Trigonal Na2Cu2OSe from first principles

Na2Cu2OSe was modelled from Na2Li2OTe (R-3m; itself made from Li2O by substitution) by replacing Te by Se, then replacing Li by Cu.

Method
We optimised the atoms and lattice with plane-wave PBEsol in Quantum ESPRESSO, keeping the symmetry. For comparison we relaxed it with the machine-learned potential MACE-MPA-0.

Computing times, on virtual CPUs of a shared server
Method | k-points | One run
PBEsol (Quantum ESPRESSO) | 10×10×10 | 2 min on 8 CPUs
MACE-MPA-0 | n/a | under 1 s on 1 CPU
One run is the wall time to compute the 6-atom cell from scratch, at fixed geometry with those k-points, plus any analysis of its bands, orbitals and charges, which differs between methods.

A machine-learned potential finds that this structure, once disturbed, distorts and gains at least 328 meV per atom. The density of states is a broadened average over interpolated bands, and can be 20% or more from the value at the Fermi level itself. The orbitals' densities at the program's own Fermi level add up to more than the PBEsol density of states. Two such values in three are over 10% too low, and some by half.

Structure
The crystal is trigonal, R-3m (No. 166, hexagonal axes), with a = 4.176 Å, c = 19.308 Å. Its sites are Cu 6c (0, 0, 0.3542); O 3a (0, 0, 0); Na 6c (0, 0, 0.1105); Se 3b (0, 0, 1/2).

Properties
Property | Method and value
Formation energy (eV/atom) | PBEsol gives −0.259, MACE-MPA-0 gives −0.371
Volume per atom (Å³) | PBEsol gives 16.20, MACE-MPA-0 gives 17.09
Density of states at E_F (states/eV per atom) | PBEsol gives 0.32

It has no band gap in PBEsol, and the states at the Fermi level are mainly Cu d, Se p and O p.

Stability
At 0 K, MACE-MPA-0 finds it unstable against strain.